Computed properties of Hf4WCN4 (I4mm)

This crystal was modelled from Ti4CrCN4 (I4mm; itself made from TiN by substitution) by replacing Ti by Hf, then replacing Cr by W.

How was it computed?
The geometry is from r2SCAN (VASP, 520 eV cutoff) under symmetry constraints. Values from the machine-learned potential MACE-MPA-0 and MS0 (VASP) follow a separate relaxation.

Computing times, on virtual CPUs of a shared Intel Xeon server
Method | k-points | One run
r2SCAN (VASP) | 10×10×10 | 2.7 min on 4 CPUs
LAK (VASP) | 10×10×10 | 3.5 min on 4 CPUs
MS0 (VASP) | 10×10×10 | 98 s on 8 CPUs
HSEsol (VASP) | 6×6×6 | 70 min on 16 CPUs
HSE06 (VASP) | 6×6×6 | 72 min on 16 CPUs
MACE-MPA-0 | n/a | under 1 s on 1 CPU
One run is the wall time to compute the 10-atom cell from scratch, at fixed geometry with those k-points, plus any analysis of its bands, orbitals and charges, which differs between methods.

A machine-learned potential finds that this structure, once disturbed, distorts and gains at least 26 meV per atom. The formation energy's elemental references include diamond-cubic C. MS0 is the first meta-GGA “made simple”. The density of states is a broadened average over interpolated bands, and can be 20% or more from the value at the Fermi level itself.

Where are the atoms?
The crystal is tetragonal (I4mm). Its primitive cell in POSCAR format:
Hf4WCN4
1.0
0 -3.1718 0
-3.1718 0 0
1.5859 -1.5859 -11.3467
C N Hf W
1 4 4 1
Direct
0.4994 0.5006 0.0012
0.897 0.103 0.2061
0.3025 0.6975 0.3949
0.6978 0.3022 0.6045
0.1029 0.8971 0.7941
0.9998 0.0002 0.0004
0.399 0.601 0.2019
0.2062 0.7938 0.5876
0.5992 0.4008 0.8016
0.7962 0.2038 0.4076

What does the calculation predict?
Property | r2SCAN | MACE-MPA-0 | MS0
Formation energy (eV/atom) | −1.429 | −1.356 | −1.205
Volume per atom (Å³) | 11.42 | 11.53 | 11.31
Bulk modulus (GPa) | n/a | 303 | n/a
Density of states at E_F (states/eV per atom) | 0.33 | n/a | 0.33

It has no band gap in r2SCAN, and the states at the Fermi level are mainly W d and Hf d.

What is known of its stability?
At 0 K, MACE-MPA-0 finds it unstable, with imaginary vibration in a supercell of 40 atoms (down to 103i cm⁻¹).